Relaxed structures: LaNi4Zn

In LaNi4Zn, a fraction x of the Ni atoms was replaced by Co. Every composition used one cell of 12 atoms with 8 of these sites, and the atoms and the lattice relaxed.

LaCo3NiZn (P-6m2), spin-polarized, relaxed in PBEsol (Quantum ESPRESSO):
{"group": "P-6m2", "cell": {"a": 4.986, "c": 3.972}, "sites": [["Co", "3k", 0.3286, 0.1643, 0.5], ["La", "1c", "1/3", "2/3", 0], ["Ni", "1a", 0, 0, 0], ["Zn", "1e", "2/3", "1/3", 0]]}

LaCo4Zn (P-6m2), spin-polarized, relaxed in PBEsol (Quantum ESPRESSO):
{"group": "P-6m2", "cell": {"a": 5.035, "c": 3.898}, "sites": [["Co", "1c", "1/3", "2/3", 0], ["Co", "3k", 0.17, 0.34, 0.5], ["La", "1e", "2/3", "1/3", 0], ["Zn", "1a", 0, 0, 0]]}
